W2GeSi3 (Imma)

The starting structure is that of WSi2 (I4/mmm), with 1/4 of the Si replaced by Ge in one ordered arrangement.

Method
Structure relaxed by PBE in the program VASP. Relaxed separately: the machine-learned potential MACE-MPA-0.

Computing times, on virtual CPUs of a shared server
Method | k-points | One run
PBE (VASP) | 8×8×8 | 6.4 min on 2 CPUs
MACE-MPA-0 | n/a | under 1 s on 1 CPU
One run is the wall time to compute the 12-atom cell from scratch, at fixed geometry with those k-points, plus any analysis of its bands, orbitals and charges, which differs between methods.

The density of states is a broadened average over interpolated bands, and can be 20% or more from the value at the Fermi level itself.

Structure
The crystal is orthorhombic (Imma). Its primitive cell in fractional coordinates:
a, b, c = 6.517, 6.517, 6.517 Å; α, β, γ = 138.59°, 89.84°, 104.64°
Si 0.5825 0.3325 0.25
Si 0.4175 0.6675 0.75
Si 0.8333 0.8364 0.9969
Si 0.1667 0.1636 0.0031
Si 0.3396 0.8364 0.5031
Si 0.6604 0.1636 0.4969
Ge 0.9144 0.6644 0.25
Ge 0.0856 0.3356 0.75
W 0.2559 0.0059 0.25
W 0.7441 0.9941 0.75
W 0.5 0.5 0
W 0 0.5 0.5

Stability
At 0 K, MACE-MPA-0 finds no imaginary vibration at the zone centre.

Properties
Property | PBE | MACE-MPA-0
Formation energy (eV/atom) | −0.214 | −0.246
Volume per atom (Å³) | 14.12 | 13.93
Bulk modulus (GPa) | n/a | 276
Density of states within 0.4 eV of E_F (states/eV per atom) | 0.17 | n/a

It has no band gap in PBE, and the states at the Fermi level are mainly W d.